Relaxed structures: Y6ScAlN8

Biaxial strain was applied to Y6ScAlN8 in the (001) plane. Positive strain is tensile. Indices refer to the conventional cell of the ordered crystal (C2/m). The atoms and the rest of the lattice relaxed, so that the only stress is the imposed one.

Y6ScAlN8 (C2/m), -1% biaxial strain in the (001) plane, relaxed in PBEsol (VASP):
{"group": "C2/m", "cell": {"a": 21.617, "b": 3.307, "c": 5.851, "beta": 95.46}, "sites": [["Al", "2d", 0, 0.5, 0.5], ["N", "4i", 0.0531, 0, 0.6722], ["N", "4i", 0.0564, 0.5, 0.1816], ["N", "4i", 0.1844, 0, 0.0572], ["N", "4i", 0.185, 0.5, 0.5606], ["Sc", "2a", 0, 0, 0], ["Y", "4i", 0.1191, 0, 0.3707], ["Y", "4i", 0.1193, 0.5, 0.8669], ["Y", "4i", 0.2498, 0.5, 0.2497]]}

Y6ScAlN8 (C2/m), -0.5% biaxial strain in the (001) plane, relaxed in PBEsol (VASP):
{"group": "C2/m", "cell": {"a": 21.727, "b": 3.323, "c": 5.833, "beta": 95.45}, "sites": [["Al", "2d", 0, 0.5, 0.5], ["N", "4i", 0.0533, 0, 0.6736], ["N", "4i", 0.0563, 0.5, 0.1831], ["N", "4i", 0.1844, 0, 0.0578], ["N", "4i", 0.185, 0.5, 0.561], ["Sc", "2a", 0, 0, 0], ["Y", "4i", 0.1191, 0, 0.3713], ["Y", "4i", 0.1193, 0.5, 0.8678], ["Y", "4i", 0.2498, 0.5, 0.2497]]}

Y6ScAlN8 (C2/m), +0.5% biaxial strain in the (001) plane, relaxed in PBEsol (VASP):
{"group": "C2/m", "cell": {"a": 21.945, "b": 3.357, "c": 5.798, "beta": 95.41}, "sites": [["Al", "2d", 0, 0.5, 0.5], ["N", "4i", 0.0537, 0, 0.6765], ["N", "4i", 0.0562, 0.5, 0.1863], ["N", "4i", 0.1845, 0, 0.059], ["N", "4i", 0.185, 0.5, 0.5618], ["Sc", "2a", 0, 0, 0], ["Y", "4i", 0.1193, 0, 0.3728], ["Y", "4i", 0.1194, 0.5, 0.8695], ["Y", "4i", 0.2498, 0.5, 0.2498]]}

Y6ScAlN8 (C2/m), +1% biaxial strain in the (001) plane, relaxed in PBEsol (VASP):
{"group": "C2/m", "cell": {"a": 22.054, "b": 3.373, "c": 5.78, "beta": 95.38}, "sites": [["Al", "2d", 0, 0.5, 0.5], ["N", "4i", 0.054, 0, 0.6782], ["N", "4i", 0.0561, 0.5, 0.1881], ["N", "4i", 0.1845, 0, 0.0596], ["N", "4i", 0.185, 0.5, 0.5623], ["Sc", "2a", 0, 0, 0], ["Y", "4i", 0.1193, 0, 0.3736], ["Y", "4i", 0.1195, 0.5, 0.8704], ["Y", "4i", 0.2498, 0.5, 0.2498]]}

Y6ScAlN8 (C2/m), +1% biaxial strain in the (001) plane, other dimensions held, relaxed in PBEsol (VASP):
{"group": "C2/m", "cell": {"a": 22.054, "b": 3.373, "c": 5.816, "beta": 95.49}, "sites": [["Al", "2d", 0, 0.5, 0.5], ["N", "4i", 0.0539, 0, 0.6768], ["N", "4i", 0.0563, 0.5, 0.186], ["N", "4i", 0.1845, 0, 0.059], ["N", "4i", 0.185, 0.5, 0.5618], ["Sc", "2a", 0, 0, 0], ["Y", "4i", 0.1193, 0, 0.3727], ["Y", "4i", 0.1195, 0.5, 0.8696], ["Y", "4i", 0.2498, 0.5, 0.2498]]}
